Tetragonal NbCd2Ag from first principles

This crystal was modelled from NbAu2Ag (P4/mmm) by replacing Au by Cd.

Our DFT code relaxed the cell in r2SCAN, with our DFT code's soft PAW datasets, plane waves to 500 eV, Gaussian smearing of 0.1 eV. A copy was also relaxed with the hybrid HSE06 (our DFT code).

Computing times, on virtual CPUs of a shared AMD EPYC server
Method | k-points | One run
r2SCAN (our DFT code) | 13×13×5 | 38 s on 1 CPU
r2SCAN+SOC (our DFT code) | 13×13×5 | 69 s on 1 CPU
mBEEF (VASP) | 13×13×5 | not given
HSE06 (our DFT code) | 11×11×4 | 45 s on 4 CPUs
PBEsol+DMFT (w2dynamics) | 18×18×6 | not given
One run is the wall time to compute the 4-atom cell from scratch, at fixed geometry with those k-points, plus any analysis of its bands, orbitals and charges, which differs between methods. DMFT's k-points and times are for primitive cells, which can have fewer atoms, and one run covers its bands and all the iterations of its loop.

The plasma energy is the unscreened one, from the bands' slopes on the Fermi surface, which was sampled on a fine grid of its own, and not on the k-mesh. It is not the plasmon's energy, which is shifted by transitions between bands. Among metals that have been measured, Drude fits to optical data mostly come within 10% of such values for simple and noble metals. They are up to about 40% lower for transition metals and their compounds, and lower still for strongly correlated ones. The mean over directions is a root mean square. The resistivity is only the part that phonons cause in a perfect, ordered crystal, by the Boltzmann equation with harmonic phonons and no thermal expansion. In tests, half of 74 compounds measured 1.1 to 2 times r2SCAN's value, or 1.2 to 2.1 times PBEsol's, in part from their defects. A quarter measured more, carbides often several times as much, and a few about a third less than was computed. The mean over directions is the inverse of the mean conductivity, and is near a polycrystal's value. HSE06 tends to make a metal's bands too wide and its moments too large, so a GGA is often nearer to measurement.

Method | Formation energy (eV/atom) | Volume per atom (Å³) | Resistivity from phonons at 300 K (mean over directions), in μΩ cm | Drude plasma energy (mean over directions), in eV
r2SCAN | 0.049 | 18.65 | 17.9 | 5.55
HSE06 | 0.047 | 18.82 | n/a | n/a

It has no band gap in r2SCAN. It has none in HSE06 either. Dynamical mean-field theory (PBEsol+DMFT in w2dynamics; U = 3 eV and J = 0.48 eV on Nb d) describes the paramagnet at 600 K. Such results depend on U and J. The paramagnet is a Fermi liquid. It has a mass enhancement of 1.1 and no large unscreened d moment.

At 0 K, r2SCAN finds no imaginary vibration in a supercell of 200 atoms. In r2SCAN it is unstable against its elements.

The crystal is tetragonal (P4/mmm). Its primitive cell in POSCAR format:
NbCd2Ag
1.0
2.9057 0 0
0 2.9057 0
0 0 8.8362
Nb Ag Cd
1 1 2
Direct
0 0 0
0 0 0.5
0.5 0.5 0.2548
0.5 0.5 0.7452